Trigonal ScSn2SbSe5 from first principles

This crystal was built from ScGe2SbTe5 (P3m1; itself made from Ge2Sb2Te5 by substitution) by replacing Te by Se, then replacing Ge by Sn.

rVV10: plane-wave DFT (our DFT code), gave the structure
HSE06: hybrid DFT (VASP), at the rVV10 geometry

Computing times, on virtual CPUs of a shared Intel Xeon (Granite Rapids) server
Method | k-points | One run
rVV10 (our DFT code) | 7×7×2 | 1.9 min on 1 CPU
HSE06 (VASP) | 4×4×1 | not given
One run is the wall time to compute the 9-atom cell from scratch, at fixed geometry with those k-points, plus any analysis of its bands, orbitals and charges, which differs between methods.

The HSE06 k-mesh misses a band edge, which was reached by a step of 0.34 eV along the rVV10 bands. The geometry comes from the rVV10 functional, which tends to make lattice constants too large, by up to about 3%.

Property | rVV10 | HSE06
Band gap (eV) | 0.37 | 0.70
Formation energy (eV/atom) | −0.719 | n/a
Volume per atom (Å³) | 27.33 | n/a
Bulk modulus (GPa) | 43 | n/a
Harmonic-mean electron mass (m_e) | 0.467 | n/a
Shear modulus (GPa) | 23 | n/a

In rVV10 the gap is indirect; the conduction edge is mainly Sn p and Se p.

At 0 K, rVV10 finds no imaginary vibration at the zone centre.

data_ScSn2SbSe5
_symmetry_space_group_name_H-M 'P3m1'
_symmetry_Int_Tables_number 156
_cell_length_a 4.127
_cell_length_b 4.127
_cell_length_c 16.68
_cell_angle_alpha 90
_cell_angle_beta 90
_cell_angle_gamma 120
loop_
_atom_site_label
_atom_site_fract_x
_atom_site_fract_y
_atom_site_fract_z
Sc1 0 0 0.3312
Sn1 0.3333 0.6667 0.8886
Sn2 0.6667 0.3333 0.112
Sb1 0 0 0.663
Se1 0 0 0.0072
Se2 0.6667 0.3333 0.785
Se3 0.3333 0.6667 0.2325
Se4 0.3333 0.6667 0.5728
Se5 0.6667 0.3333 0.4078

Sc has 6 Se at 2.70 to 2.90 Å; Sn has 6 Se at 2.94 to 3.12 Å; Sb has 6 Se at 2.82 to 3.13 Å.